Crystal record: AgCuF6 (R-3)

The starting structure is a calculated one from the Alexandria database (agm002362473).

Method
The geometry is from PBEsol (our DFT code, 420 eV cutoff) under symmetry constraints. Single-point runs followed with the hybrid HSE06 (our DFT code) and local-orbital PBEsol+U (SIESTA; U = 4.5 eV on Cu 3d). Values from the machine-learned potential SevenNet-0 follow a separate relaxation.

Computing times, on virtual CPUs of a shared Intel Xeon server
Method | k-points | One run
PBEsol (our DFT code) | 6×6×6 | 44 s on 1 CPU
PBEsol+U (SIESTA) | 6×6×6 | not given
r2SCAN (our DFT code) | 6×6×6 | 35 s on 1 CPU
HISS (our DFT code) | 3×3×3 | 93 s on 1 CPU
HSE06 (our DFT code) | 3×3×3 | 74 s on 1 CPU
SevenNet-0 | n/a | under 1 s on 1 CPU
One run is the wall time to compute the 8-atom cell from scratch, at fixed geometry with those k-points, plus any analysis of its bands, orbitals and charges, which differs between methods. Semilocal runs correct the energies, forces and stresses of HISS (our DFT code) and HSE06 (our DFT code) for a coarse k-mesh, and a single run's time leaves them out.

The HSE06 k-mesh is coarse, which can put its gap about 0.1 eV off. The spins were started parallel, and another order may lie lower. A review of the runs doubts the band gap and spin moment per atom from PBEsol+U (SIESTA), as the run may have ended in a false, metastable or unconverged electronic or spin state.

Structure
The crystal is trigonal (R-3). Its primitive cell in fractional coordinates:
a, b, c = 5.432, 5.432, 5.432 Å; α, β, γ = 57.7°, 57.7°, 57.7°
F 0.1606 0.3612 0.7384
F 0.8394 0.6388 0.2616
F 0.3612 0.7384 0.1606
F 0.6388 0.2616 0.8394
F 0.7384 0.1606 0.3612
F 0.2616 0.8394 0.6388
Cu 0.5 0.5 0.5
Ag 0 0 0

Cu has 6 F at 1.88 Å; Ag has 6 F at 2.04 Å.

Stability
At 0 K, PBEsol finds no imaginary vibration at the zone centre.

Properties
Band gap (eV): PBEsol gives 0.16, HSE06 gives 2.40, PBEsol+U gives 0.00
Formation energy (eV/atom): PBEsol gives −1.181, SevenNet-0 gives −1.140
Spin moment per atom (μB): PBEsol gives 0.00, HSE06 gives 0.00, PBEsol+U gives 0.01
Volume per atom (Å³): PBEsol gives 13.42, SevenNet-0 gives 14.76
Bulk modulus (GPa): PBEsol gives 25, SevenNet-0 gives 20
Harmonic-mean hole mass (m_e): HSE06 gives 0.92
Shear modulus (GPa): PBEsol gives 23, SevenNet-0 gives 13

In GPAW, PBEsol gives a band gap of 0.00 eV. r2SCAN in our DFT code disagrees on the harmonic-mean hole mass, giving 1.36 m_e. The hybrid HISS in our DFT code disagrees on the band gap, giving 3.43 eV.